Relaxed structures: Ti2Se2STe

Hydrostatic pressure was applied to Ti2Se2STe. The atoms and the lattice relaxed at each pressure.

Ti2Se2STe (P3m1), relaxed in PBE+D3(BJ) (VASP):
{"group": "P3m1", "cell": {"a": 3.439, "c": 12.581}, "sites": [["S", "1a", 0, 0, 0.8781], ["Se", "1a", 0, 0, 0.6339], ["Se", "1b", "1/3", "2/3", 0.1067], ["Te", "1b", "1/3", "2/3", 0.3858], ["Ti", "1a", 0, 0, 0.2284], ["Ti", "1b", "1/3", "2/3", 0.7672]]}

Ti2Se2STe (P3m1), at 2 GPa, relaxed in PBE+D3(BJ) (VASP):
{"group": "P3m1", "cell": {"a": 3.408, "c": 12.253}, "sites": [["S", "1a", 0, 0, 0.8807], ["Se", "1a", 0, 0, 0.6306], ["Se", "1b", "1/3", "2/3", 0.1032], ["Te", "1b", "1/3", "2/3", 0.3899], ["Ti", "1a", 0, 0, 0.2285], ["Ti", "1b", "1/3", "2/3", 0.767]]}

Ti2Se2STe (P3m1), at 4 GPa, relaxed in PBE+D3(BJ) (VASP):
{"group": "P3m1", "cell": {"a": 3.378, "c": 12.058}, "sites": [["S", "1a", 0, 0, 0.8828], ["Se", "1a", 0, 0, 0.6288], ["Se", "1b", "1/3", "2/3", 0.1005], ["Te", "1b", "1/3", "2/3", 0.3925], ["Ti", "1a", 0, 0, 0.2283], ["Ti", "1b", "1/3", "2/3", 0.7671]]}

Ti2Se2STe (P3m1), at 8 GPa, relaxed in PBE+D3(BJ) (VASP):
{"group": "P3m1", "cell": {"a": 3.318, "c": 11.838}, "sites": [["S", "1a", 0, 0, 0.8857], ["Se", "1a", 0, 0, 0.6265], ["Se", "1b", "1/3", "2/3", 0.0964], ["Te", "1b", "1/3", "2/3", 0.3964], ["Ti", "1a", 0, 0, 0.2277], ["Ti", "1b", "1/3", "2/3", 0.7674]]}
